Relaxed structures: LiZnPO4

In LiZnPO4, every P atom was replaced by As or Sb. Each began in the structure of LiZnPO4, and the atoms and the lattice relaxed within its symmetry.

LiZnPO4 (I-4), relaxed in r2SCAN (VASP):
{"group": "I-4", "cell": {"a": 4.716, "c": 7.408}, "sites": [["Li", "2a", 0, 0, 0], ["O", "8g", 0.1884, 0.3085, 0.6318], ["P", "2d", 0, 0.5, 0.75], ["Zn", "2b", 0, 0, 0.5]]}

LiZnAsO4 (I-4), relaxed in r2SCAN (VASP):
{"group": "I-4", "cell": {"a": 4.795, "c": 7.817}, "sites": [["As", "2d", 0, 0.5, 0.75], ["Li", "2a", 0, 0, 0], ["O", "8g", 0.2035, 0.2932, 0.6248], ["Zn", "2b", 0, 0, 0.5]]}

LiZnAsO4 (I-4), relaxed in PBEsol (VASP):
{"group": "I-4", "cell": {"a": 4.819, "c": 7.798}, "sites": [["As", "2d", 0, 0.5, 0.75], ["Li", "2a", 0, 0, 0], ["O", "8g", 0.2041, 0.2911, 0.6243], ["Zn", "2b", 0, 0, 0.5]]}

LiZnAsO4 (I-4), relaxed in HSE06 (VASP):
{"group": "I-4", "cell": {"a": 4.831, "c": 7.86}, "sites": [["As", "2d", 0, 0.5, 0.75], ["Li", "2a", 0, 0, 0], ["O", "8g", 0.1991, 0.2952, 0.625], ["Zn", "2b", 0, 0, 0.5]]}

LiZnSbO4 (I-4), relaxed in r2SCAN (VASP):
{"group": "I-4", "cell": {"a": 4.606, "c": 9.106}, "sites": [["Li", "2a", 0, 0, 0], ["O", "8g", 0.2263, 0.2728, 0.6204], ["Sb", "2d", 0, 0.5, 0.75], ["Zn", "2b", 0, 0, 0.5]]}

LiZnSbO4 (I-4), relaxed in PBEsol (VASP):
{"group": "I-4", "cell": {"a": 4.639, "c": 9.05}, "sites": [["Li", "2a", 0, 0, 0], ["O", "8g", 0.2265, 0.2712, 0.6197], ["Sb", "2d", 0, 0.5, 0.75], ["Zn", "2b", 0, 0, 0.5]]}

LiZnAsO4 (I-4), held on the lattice of LiZnPO4, relaxed in r2SCAN (VASP):
{"group": "I-4", "cell": {"a": 4.716, "c": 7.407}, "sites": [["As", "2d", 0, 0.5, 0.75], ["Li", "2a", 0, 0, 0], ["O", "8g", 0.2084, 0.7158, 0.8753], ["Zn", "2b", 0, 0, 0.5]]}

LiZnAsO4 (I-4), held on the lattice of LiZnPO4, relaxed in PBEsol (VASP):
{"group": "I-4", "cell": {"a": 4.728, "c": 7.427}, "sites": [["As", "2d", 0, 0.5, 0.75], ["Li", "2a", 0, 0, 0], ["O", "8g", 0.2113, 0.7166, 0.8752], ["Zn", "2b", 0, 0, 0.5]]}

LiZnAsO4 (I-4), held on the lattice of LiZnPO4, relaxed in HSE06 (VASP):
{"group": "I-4", "cell": {"a": 4.741, "c": 7.458}, "sites": [["As", "2d", 0, 0.5, 0.75], ["Li", "2a", 0, 0, 0], ["O", "8g", 0.2063, 0.7116, 0.8754], ["Zn", "2b", 0, 0, 0.5]]}
